Sn4S4Se3Te (P3m1)

The starting structure is that of SnS2 (P6_3mc), with 3/8 of the S replaced by Se and 1/8 of the S replaced by Te in one ordered arrangement.

The geometry is from PBE+D3(BJ) (VASP, 450 eV cutoff) under symmetry constraints.

Computing times, on virtual CPUs of a shared server
Method | k-points | One run
PBE+D3(BJ) (VASP) | 9×9×1 | 5.1 min on 1 CPU
One run is the wall time to compute the 12-atom cell from scratch, at fixed geometry with those k-points, plus any analysis of its bands, orbitals and charges, which differs between methods.

The density of states is a broadened average over interpolated bands, and can be 20% or more from the value at the Fermi level itself. The formation energy's elemental references include the S8 molecule. The k-mesh alone can make changes of about 3% in the density of states, so its trend here is hardly resolved.

The crystal is trigonal, P3m1 (No. 156), with a = 3.772 Å, c = 23.959 Å. Its sites are S 1b (1/3, 2/3, 0.8642), 1c (2/3, 1/3, 0.7496), 1b (1/3, 2/3, 0.3813), 1c (2/3, 1/3, 0.5022); Se 1a (0, 0, 0.6219), 1c (2/3, 1/3, 0.9925), 1c (2/3, 1/3, 0.2664); Sn 1b (1/3, 2/3, 0.6889), 1a (0, 0, 0.9244), 1b (1/3, 2/3, 0.1991), 1a (0, 0, 0.4418); Te 1a (0, 0, 0.1178).

Property | PBE+D3(BJ)
Formation energy (eV/atom) | −0.390
Volume per atom (Å³) | 24.60
Density of states within 0.4 eV of E_F (states/eV per atom) | 0.16

It has no band gap in PBE+D3(BJ).